Relaxed structures: RhPtAg

In RhPtAg, a fraction x of the Pt atoms was replaced by Pd. Every composition used one cell of 12 atoms with 4 of these sites, and the atoms and the lattice relaxed.

RhPtAg (P2/m), relaxed in r2SCAN (our DFT code):
{"group": "P2/m", "cell": {"a": 4.775, "b": 2.762, "c": 6.957, "beta": 90.03}, "sites": [["Ag", "1a", 0, 0, 0], ["Ag", "1e", 0.5, 0.5, 0], ["Pt", "2n", 0.1652, 0.5, 0.6634], ["Rh", "2m", 0.3346, 0, 0.3466]]}

RhPtAg (P2/m), relaxed in PBEsol (our DFT code):
{"group": "P2/m", "cell": {"a": 4.746, "b": 2.744, "c": 6.885, "beta": 90.0}, "sites": [["Ag", "1a", 0, 0, 0], ["Ag", "1e", 0.5, 0.5, 0], ["Pt", "2n", 0.1658, 0.5, 0.6628], ["Rh", "2m", 0.3344, 0, 0.3448]]}

RhPtAg (P2/m), relaxed in BEEF-vdW (VASP):
{"group": "P2/m", "cell": {"a": 4.855, "b": 2.806, "c": 7.068, "beta": 90.04}, "sites": [["Ag", "1a", 0, 0, 0], ["Ag", "1e", 0.5, 0.5, 0], ["Pt", "2n", 0.1653, 0.5, 0.6626], ["Rh", "2m", 0.3344, 0, 0.347]]}

RhPtAg (P2/m), relaxed in r2SCAN+rVV10 (our DFT code):
{"group": "P2/m", "cell": {"a": 4.756, "b": 2.751, "c": 6.918, "beta": 90.01}, "sites": [["Ag", "1a", 0, 0, 0], ["Ag", "1e", 0.5, 0.5, 0], ["Pt", "2n", 0.1654, 0.5, 0.6635], ["Rh", "2m", 0.3346, 0, 0.3456]]}

RhPtAg (P2/m), relaxed in HSE06 (our DFT code):
{"group": "P2/m", "cell": {"a": 4.763, "b": 2.76, "c": 6.971, "beta": 90.18}, "sites": [["Ag", "1a", 0, 0, 0], ["Ag", "1e", 0.5, 0.5, 0], ["Pt", "2n", 0.1621, 0.5, 0.6643], ["Rh", "2m", 0.3384, 0, 0.3515]]}

PdRh4Pt3Ag4 (Cm), relaxed in PBEsol (our DFT code):
{"group": "Cm", "cell": {"a": 9.49, "b": 5.49, "c": 8.347, "beta": 124.6}, "sites": [["Ag", "2a", 0.0003, 0.5, 0.0002], ["Ag", "2a", 0.4991, 0.5, 0.9979], ["Ag", "4b", 0.25, 0.2504, 0.9999], ["Pd", "2a", 0.1662, 0, 0.668], ["Pt", "2a", 0.1629, 0.5, 0.6609], ["Pt", "2a", 0.3361, 0, 0.3376], ["Pt", "2a", 0.338, 0.5, 0.3392], ["Rh", "4b", 0.0896, 0.2488, 0.3444], ["Rh", "4b", 0.409, 0.2493, 0.6539]]}

PdRh4Pt3Ag4 (Cm), relaxed in BEEF-vdW (VASP):
{"group": "Cm", "cell": {"a": 9.717, "b": 5.619, "c": 8.56, "beta": 124.5}, "sites": [["Ag", "2a", 0.0016, 0.5, 0.0028], ["Ag", "2a", 0.5, 0.5, 0.9993], ["Ag", "4b", 0.25, 0.2494, 0.9999], ["Pd", "2a", 0.4975, 0.5, 0.331], ["Pt", "2a", 0.0022, 0.5, 0.34], ["Pt", "2a", 0.4987, 0, 0.6626], ["Pt", "2a", 0.4988, 0.5, 0.66], ["Rh", "4b", 0.2442, 0.2486, 0.6536], ["Rh", "4b", 0.2565, 0.2488, 0.3487]]}

PdRh4Pt3Ag4 (Cm), relaxed in HSE06 (our DFT code):
{"group": "Cm", "cell": {"a": 9.544, "b": 5.529, "c": 8.415, "beta": 124.3}, "sites": [["Ag", "2a", 0, 0.5, 0.0015], ["Ag", "2a", 0.4966, 0.5, 0.9947], ["Ag", "4b", 0.2502, 0.2487, 0.001], ["Pd", "2a", 0.0067, 0.5, 0.6738], ["Pt", "2a", 0.0012, 0.5, 0.3429], ["Pt", "2a", 0.4987, 0.5, 0.3348], ["Pt", "2a", 0.4988, 0.5, 0.6599], ["Rh", "4b", 0.2425, 0.2464, 0.6451], ["Rh", "4b", 0.2563, 0.2466, 0.3501]]}

PdRh2PtAg2 (C2/m), relaxed in PBEsol (our DFT code):
{"group": "C2/m", "cell": {"a": 9.494, "b": 5.49, "c": 8.336, "beta": 124.67}, "sites": [["Ag", "4g", 0, 0.2492, 0], ["Ag", "4i", 0.2487, 0, 0.9975], ["Pd", "4i", 0.0839, 0.5, 0.3318], ["Pt", "4i", 0.0894, 0, 0.3411], ["Rh", "8j", 0.1588, 0.252, 0.654]]}

PdRh2PtAg2 (C2/m), relaxed in BEEF-vdW (VASP):
{"group": "C2/m", "cell": {"a": 9.731, "b": 5.624, "c": 8.548, "beta": 124.55}, "sites": [["Ag", "4g", 0, 0.2513, 0], ["Ag", "4i", 0.2481, 0, 0.9961], ["Pd", "4i", 0.2468, 0, 0.3299], ["Pt", "4i", 0.2482, 0, 0.6574], ["Rh", "8j", 0.0061, 0.2528, 0.3486]]}

PdRh2PtAg2 (C2/m), relaxed in r2SCAN+rVV10 (our DFT code):
{"group": "C2/m", "cell": {"a": 9.519, "b": 5.506, "c": 8.369, "beta": 124.62}, "sites": [["Ag", "4g", 0, 0.2511, 0], ["Ag", "4i", 0.2485, 0, 0.9968], ["Pd", "4i", 0.2465, 0, 0.3296], ["Pt", "4i", 0.2486, 0, 0.6585], ["Rh", "8j", 0.0053, 0.2527, 0.3473]]}

PdRh2PtAg2 (C2/m), relaxed in HSE06 (our DFT code):
{"group": "C2/m", "cell": {"a": 9.59, "b": 5.527, "c": 8.406, "beta": 124.44}, "sites": [["Ag", "4g", 0, 0.2529, 0], ["Ag", "4i", 0.246, 0, 0.9919], ["Pd", "4i", 0.2428, 0, 0.3239], ["Pt", "4i", 0.2461, 0, 0.6522], ["Rh", "8j", 0.0078, 0.2576, 0.3541]]}

Pd3Rh4PtAg4 (Cm), relaxed in PBEsol (our DFT code):
{"group": "Cm", "cell": {"a": 9.5, "b": 5.485, "c": 8.325, "beta": 124.73}, "sites": [["Ag", "2a", 0.4988, 0.5, 0.9978], ["Ag", "2a", 0.4998, 0, 0.0002], ["Ag", "4b", 0.25, 0.2496, 0.0001], ["Pd", "2a", 0.002, 0, 0.6642], ["Pd", "2a", 0.0021, 0.5, 0.6666], ["Pd", "2a", 0.4974, 0.5, 0.3339], ["Pt", "2a", 0.0011, 0.5, 0.3409], ["Rh", "4b", 0.2456, 0.2491, 0.6528], ["Rh", "4b", 0.2538, 0.249, 0.3453]]}

Pd3Rh4PtAg4 (Cm), relaxed in BEEF-vdW (VASP):
{"group": "Cm", "cell": {"a": 9.752, "b": 5.622, "c": 8.532, "beta": 124.54}, "sites": [["Ag", "2a", 0.0001, 0.5, 0.0009], ["Ag", "2a", 0.4983, 0.5, 0.9969], ["Ag", "4b", 0.2501, 0.2493, 0.0004], ["Pd", "2a", 0.0026, 0, 0.664], ["Pd", "2a", 0.0032, 0.5, 0.6679], ["Pd", "2a", 0.4964, 0.5, 0.3328], ["Pt", "2a", 0.001, 0.5, 0.3418], ["Rh", "4b", 0.2445, 0.2489, 0.6499], ["Rh", "4b", 0.2546, 0.2482, 0.3475]]}

Pd3Rh4PtAg4 (Cm), relaxed in HSE06 (our DFT code):
{"group": "Cm", "cell": {"a": 9.583, "b": 5.535, "c": 8.391, "beta": 124.47}, "sites": [["Ag", "2a", 0.0007, 0.5, 0.0028], ["Ag", "2a", 0.4961, 0.5, 0.9939], ["Ag", "4b", 0.25, 0.2482, 0.001], ["Pd", "2a", 0.0018, 0, 0.6618], ["Pd", "2a", 0.0071, 0.5, 0.6732], ["Pd", "2a", 0.4935, 0.5, 0.3295], ["Pt", "2a", 0.0027, 0.5, 0.3457], ["Rh", "4b", 0.2432, 0.2458, 0.6444], ["Rh", "4b", 0.2559, 0.2439, 0.3511]]}

PdRhAg (P2/m), relaxed in r2SCAN (our DFT code):
{"group": "P2/m", "cell": {"a": 4.795, "b": 2.761, "c": 6.896, "beta": 90.45}, "sites": [["Ag", "1a", 0, 0, 0], ["Ag", "1e", 0.5, 0.5, 0], ["Pd", "2n", 0.1567, 0.5, 0.6661], ["Rh", "2m", 0.3418, 0, 0.3494]]}

PdRhAg (P2/m), relaxed in PBEsol (our DFT code):
{"group": "P2/m", "cell": {"a": 4.757, "b": 2.739, "c": 6.828, "beta": 90.22}, "sites": [["Ag", "1a", 0, 0, 0], ["Ag", "1e", 0.5, 0.5, 0], ["Pd", "2n", 0.159, 0.5, 0.6648], ["Rh", "2m", 0.3402, 0, 0.3469]]}

PdRhAg (P2/m), relaxed in BEEF-vdW (VASP):
{"group": "P2/m", "cell": {"a": 4.89, "b": 2.808, "c": 7.017, "beta": 90.54}, "sites": [["Ag", "1a", 0, 0, 0], ["Ag", "1e", 0.5, 0.5, 0], ["Pd", "2n", 0.1577, 0.5, 0.6652], ["Rh", "2m", 0.3413, 0, 0.3494]]}

PdRhAg (P2/m), relaxed in r2SCAN+rVV10 (our DFT code):
{"group": "P2/m", "cell": {"a": 4.773, "b": 2.749, "c": 6.857, "beta": 90.38}, "sites": [["Ag", "1a", 0, 0, 0], ["Ag", "1e", 0.5, 0.5, 0], ["Pd", "2n", 0.1575, 0.5, 0.6659], ["Rh", "2m", 0.3412, 0, 0.3481]]}

PdRhAg (P2/m), relaxed in HSE06 (our DFT code):
{"group": "P2/m", "cell": {"a": 4.803, "b": 2.763, "c": 6.906, "beta": 90.44}, "sites": [["Ag", "1a", 0, 0, 0], ["Ag", "1e", 0.5, 0.5, 0], ["Pd", "2n", 0.1582, 0.5, 0.6652], ["Rh", "2m", 0.3415, 0, 0.353]]}
